Crystal record: CsFeZrF7 (Cmcm)

The starting structure is that of RbMnZrF7 (Cmcm), with Mn replaced by Fe, and Rb replaced by Cs.

Method
VASP relaxed the atoms and the lattice in PBE+U, with PBE PAW potentials (F, Fe_pv, Zr_sv, Cs_sv), a 520 eV cutoff, Gaussian smearing of 0.05 eV, U = 5.3 eV on Fe d and 4×4×3 k-points along the computed cell's own vectors. r2SCAN was run once at that geometry, with no U, from the same starting spins. The spins are collinear and spin–orbit coupling is left out, so no moment has an orbital part. An atom's moment is the part within a sphere round it, so the atoms' moments needn't add up to the cell's. In a test, such moments on V to Ni lay typically 0.2 to 0.4 μB from measured ordered moments. In a test, a search of spin orders like the one below ended with antiparallel spins for three in four known antiferromagnets, and with parallel ones for seven in eight ferromagnets.

Computing times, on virtual CPUs of a shared server
Method | k-points | Work | Runs | Total CPU time
PBE+U (VASP) | 4×4×3 | 1 cell of 20 atoms, relaxed | 4 | 1.6 h
r2SCAN (VASP) | 4×4×3 | 1 cell of 20 atoms, fixed geometry | 1 | 68 min
A total includes any relaxation, mostly from another method's geometry, and further runs for band edges, spin states, other properties or references, whose cells and meshes can differ.

The PBE+U formation energy is against the pure elements, each relaxed by the same method but with no U on Fe. It includes the fitted corrections of Wang et al. (2021) that the Materials Project uses: −0.462 eV for each F and −2.256 eV for each Fe. In a test on known compounds, such values lay typically 0.05 eV per atom from measured enthalpies, and over 0.18 in one case of ten. It doesn't show whether the crystal is stable against other compounds.

Results
Net spin moment of the 20-atom cell: PBE+U gives 8.00 μB, r2SCAN gives 8.00 μB
Formation energy: PBE+U gives −3.494 eV/atom
Volume: PBE+U gives 16.14 Å³ per atom

In PBE+U the state given has parallel spins, and a gap at the computed k-points. Its spins started with sizes of 5 μB on Fe. The crystal was first relaxed from a start with parallel spins, and one other pattern of signs was then tried at that geometry. The first state is the one given. The other had antiparallel spins that cancel, and lay within 1 meV per atom of Fe of it, above or below. So small a difference leaves the true order open. The relaxation kept the symmetry of the atoms and their starting spins. Any distortions of under 0.02 Å were then averaged out.

Structure
The crystal is orthorhombic (Cmcm). Its 20-atom cell in POSCAR format:
CsFeZrF7
1.0
3.3181 -5.7674 0
3.3181 5.7674 0
0 0 8.4317
F Fe Zr Cs
14 2 2 2
Direct
0.8409 0.5522 0.75
0.1591 0.4478 0.25
0.1509 0.4705 0.75
0.8062 0.1938 0.4929
0.4478 0.1591 0.75
0.8062 0.1938 0.0071
0.1938 0.8062 0.9929
0.8491 0.5295 0.25
0.5522 0.8409 0.25
0.9921 0.0079 0.25
0.0079 0.9921 0.75
0.1938 0.8062 0.5071
0.5295 0.8491 0.75
0.4705 0.1509 0.25
0.1897 0.8103 0.25
0.8103 0.1897 0.75
0.8131 0.1869 0.25
0.1869 0.8131 0.75
0.5 0.5 0.5
0.5 0.5 0

Spin moments in μB, in the same order of atoms:
PBE+U: 0.01 0.01 0.02 0.01 0.01 0.01 0.01 0.02 0.01 0.01 0.01 0.01 0.02 0.02 3.80 3.80 0.01 0.01 0.00 0.00
r2SCAN: 0.02 0.02 0.03 0.02 0.02 0.02 0.02 0.03 0.02 0.02 0.02 0.02 0.03 0.03 3.73 3.73 0.01 0.01 0.00 0.00